Relaxed structures: AlNbO4

One point defect at a time was put into AlNbO4: O vacancy (next to 1 Al and 2 Nb); Nb vacancy. The perfect cell has 24 atoms. Its lattice was held, and the atoms relaxed.

AlNbO4 (P21212), relaxed in optB88-vdW (SIESTA):
{"group": "P2_12_12", "cell": {"a": 4.519, "b": 4.995, "c": 5.55}, "sites": [["Al", "2a", 0, 0, 0.5822], ["Nb", "2b", 0, 0.5, 0.8847], ["O", "4c", 0.2269, 0.1611, 0.8608], ["O", "4c", 0.2352, 0.6751, 0.6286]]}

A neutral O vacancy (next to 1 Al and 2 Nb) in AlNbO4 (P21212), 24-atom cell, relaxed in HSE06 (VASP):
23
Lattice="-4.9281 0 -4.4914 4.9281 0 -4.4914 0 -5.4692 4.4914" pbc="T T T"
Nb 0.044 -0.612 -6.708
O -1.765 -0.725 -5.83
O 0.818 -2.021 -5.683
Al -0.032 -3.189 -4.451
O -0.821 -4.71 -3.456
O 1.61 -3.407 -3.46
O -0.831 -1.992 -3.284
O 4.025 -2.015 -3.319
O -3.31 -0.744 -3.308
Al -2.432 -2.265 -2.329
Al 2.558 -2.425 -2.198
Nb 0.12 -0.612 -2.188
O 0.901 -2.04 -1.262
O -1.764 -0.705 -1.282
O -1.611 -3.4 -1.066
O -4.171 -4.709 -1
O 0.775 -4.715 -0.987
O 3.309 -3.458 -0.969
Nb -2.39 -4.805 -0.018
Al 0.045 -3.203 0.035
Nb 2.474 -5 0.062
O -0.829 -4.693 1.019
O 1.601 -3.427 1.042

A neutral O vacancy (next to 1 Al and 2 Nb) in AlNbO4 (P21212), 24-atom cell, relaxed in PBEsol (Quantum ESPRESSO):
23
Lattice="-4.9399 0 -4.4955 4.9399 0 -4.4955 0 -5.4931 4.4955" pbc="T T T"
Nb 0.011 -0.569 -6.7
O -1.883 -0.712 -6.01
O 0.841 -2.017 -5.683
Al 0.032 -3.181 -4.47
O -0.694 -4.662 -3.475
O 1.635 -3.413 -3.489
O -0.853 -1.992 -3.323
O 4.053 -2.037 -3.339
O -3.279 -0.77 -3.294
Al -2.477 -2.269 -2.256
Al 2.555 -2.448 -2.239
Nb -0.037 -0.639 -2.109
O 0.893 -2.081 -1.262
O -1.74 -0.725 -1.219
O -4.147 -4.718 -1.055
O -1.603 -3.444 -1.076
O 0.796 -4.758 -0.964
O 3.316 -3.492 -0.999
Nb -2.416 -4.902 -0.018
Al -0.003 -3.242 0.012
Nb 2.528 -4.889 0.143
O -0.822 -4.733 1.047
O 1.612 -3.465 1.091

A neutral O vacancy (next to 1 Al and 2 Nb) in AlNbO4 (P21212), 24-atom cell, relaxed in r2SCAN (VASP):
23
Lattice="-4.9467 0 -4.4928 4.9467 0 -4.4928 0 -5.485 4.4928" pbc="T T T"
Nb 0.043 -0.6 -6.701
O -1.817 -0.727 -5.891
O 0.834 -2.031 -5.68
Al -0.021 -3.197 -4.461
O -0.782 -4.695 -3.458
O 1.616 -3.403 -3.46
O -0.844 -2.001 -3.303
O 4.034 -2.023 -3.332
O -3.308 -0.762 -3.308
Al -2.449 -2.268 -2.319
Al 2.565 -2.436 -2.197
Nb 0.081 -0.624 -2.163
O 0.905 -2.066 -1.254
O -1.754 -0.713 -1.282
O -1.613 -3.409 -1.076
O -4.189 -4.708 -1.006
O 0.774 -4.73 -0.981
O 3.32 -3.473 -0.978
Nb -2.404 -4.826 -0.015
Al 0.038 -3.222 0.031
Nb 2.502 -5.001 0.101
O -0.824 -4.701 1.02
O 1.611 -3.446 1.059

A neutral O vacancy (next to 1 Al and 2 Nb) in AlNbO4 (P21212), 24-atom cell, relaxed in optB88-vdW (SIESTA):
23
Lattice="-4.9947 0 -4.5194 4.9947 0 -4.5194 0 -5.5501 4.5194" pbc="T T T"
Nb 0.007 -0.567 -6.738
O -1.937 -0.701 -6.098
O 0.855 -2.027 -5.705
Al 0.032 -3.206 -4.493
O -0.682 -4.699 -3.485
O 1.657 -3.444 -3.514
O 4.103 -2.063 -3.357
O -0.868 -1.995 -3.352
O -3.316 -0.779 -3.318
Al -2.507 -2.299 -2.26
Al 2.589 -2.497 -2.245
Nb -0.05 -0.635 -2.116
O 0.904 -2.099 -1.274
O -1.757 -0.744 -1.207
O -4.189 -4.761 -1.072
O -1.614 -3.488 -1.088
O 0.812 -4.814 -0.961
O 3.362 -3.538 -0.994
Nb -2.445 -4.963 -0.025
Al -0.001 -3.27 0.007
Nb 2.558 -4.95 0.172
O -0.838 -4.783 1.057
O 1.627 -3.51 1.111
